Relaxed structures: TaVO5

Films of TaVO5 with (010) faces were cut to different thicknesses. Each has the bulk's composition, and bare surfaces. Indices refer to the conventional cell of the ordered crystal (P21/m). The in-plane lattice was held at the bulk's, and all atoms relaxed.

TaVO5 (P21/m), relaxed in PBE (Quantum ESPRESSO):
{"group": "P2_1/m", "cell": {"a": 3.967, "b": 3.744, "c": 12.481, "beta": 90.11}, "sites": [["O", "2e", 0.0004, 0.25, 0.5664], ["O", "2e", 0.0059, 0.25, 0.2333], ["O", "2e", 0.0093, 0.75, 0.0647], ["O", "2e", 0.4901, 0.75, 0.6126], ["O", "2e", 0.4985, 0.25, 0.0936], ["Ta", "2e", 0.0417, 0.25, 0.3863], ["V", "2e", 0.0959, 0.25, 0.0928]]}

The (010) surface of TaVO5 (P21/m), 3.7 Å film, relaxed in PBE (Quantum ESPRESSO):
14
Lattice="12.4805 0.0002 0 -0.008 3.9675 0 0 0 14.8729" pbc="T T F"
O 5.569 0.094 6.347
O 0.513 0.223 6.34
O 7.614 2.046 6.357
O 11.191 2.143 6.478
Ta 7.586 3.898 6.819
O 9.503 0.132 7.028
V 11.242 3.691 6.966
O 2.97 3.835 7.844
V 1.23 0.277 7.906
Ta 4.886 0.07 8.053
O 1.282 1.825 8.394
O 4.858 1.922 8.516
O 11.959 3.745 8.533
O 6.904 3.874 8.526

The (010) surface of TaVO5 (P21/m), 5.6 Å film, relaxed in PBE (Quantum ESPRESSO):
21
Lattice="12.4805 0.0002 0 -0.008 3.9675 0 0 0 16.7458" pbc="T T F"
O 11.405 2.188 5.604
O 7.691 2.031 6.027
O 9.653 0.134 6.252
Ta 7.725 3.834 6.509
O 5.822 0.149 6.73
V 11.139 3.267 6.738
O 0.204 0.204 6.919
O 2.914 0.145 8.373
Ta 4.813 0.278 8.373
V 1.171 0.545 8.373
O 1.216 2.155 8.373
O 4.826 2.159 8.373
O 10.818 2.527 8.373
O 7.978 3.71 8.373
O 0.204 0.204 9.827
O 5.822 0.149 10.015
V 11.139 3.267 10.008
Ta 7.725 3.834 10.237
O 9.653 0.134 10.494
O 7.691 2.031 10.719
O 11.405 2.188 11.142

The (010) surface of TaVO5 (P21/m), 7.5 Å film, relaxed in PBE (Quantum ESPRESSO):
28
Lattice="12.4805 0.0002 0 -0.008 3.9675 0 0 0 18.6187" pbc="T T F"
O 7.549 2.046 6.186
O 5.581 0.11 6.396
O 9.474 0.128 6.417
O 0.424 0.129 6.501
O 11.14 2.096 6.643
Ta 7.546 3.885 6.605
V 11.145 3.687 6.912
O 2.923 0.089 7.896
Ta 4.814 0.185 8.123
V 1.176 0.412 8.085
O 1.138 2.014 8.213
O 4.868 2.066 8.302
O 7.227 3.924 8.442
O 11.447 3.95 8.606
O 1.026 0.018 10.013
O 5.245 0.044 10.176
O 7.604 1.902 10.317
O 11.335 1.953 10.405
V 11.296 3.556 10.534
Ta 7.658 3.782 10.496
O 9.55 3.879 10.722
V 1.327 0.281 11.707
Ta 4.926 0.082 12.014
O 1.333 1.872 11.976
O 12.049 3.839 12.117
O 2.999 3.84 12.202
O 6.891 3.858 12.223
O 4.924 1.922 12.432

The (010) surface of TaVO5 (P21/m), 9.4 Å film, relaxed in PBE (Quantum ESPRESSO):
35
Lattice="12.4805 0.0002 0 -0.008 3.9675 0 0 0 20.4916" pbc="T T F"
O 7.556 2.048 5.956
O 9.543 0.102 6.296
O 11.313 2.113 6.252
Ta 7.566 3.895 6.422
O 5.592 0.069 6.506
O 0.613 0.119 6.611
V 11.274 3.674 6.68
O 2.949 0.031 8.267
Ta 4.854 0.128 8.284
V 1.167 0.331 8.316
O 7.429 3.887 8.278
O 1.127 1.934 8.43
O 4.942 2.017 8.383
O 11.447 3.817 8.41
O 7.599 1.848 10.246
O 11.275 1.846 10.246
V 11.281 3.441 10.246
Ta 7.643 3.689 10.246
O 9.543 3.831 10.246
O 0.7 3.902 10.246
O 5.522 3.954 10.246
O 1.127 1.934 12.061
O 4.942 2.017 12.108
O 11.447 3.817 12.081
O 2.949 0.031 12.225
Ta 4.854 0.128 12.208
V 1.167 0.331 12.176
O 7.429 3.887 12.213
V 11.274 3.674 13.812
O 0.613 0.119 13.881
O 5.592 0.069 13.986
Ta 7.566 3.895 14.069
O 9.543 0.102 14.195
O 11.313 2.113 14.24
O 7.556 2.048 14.536
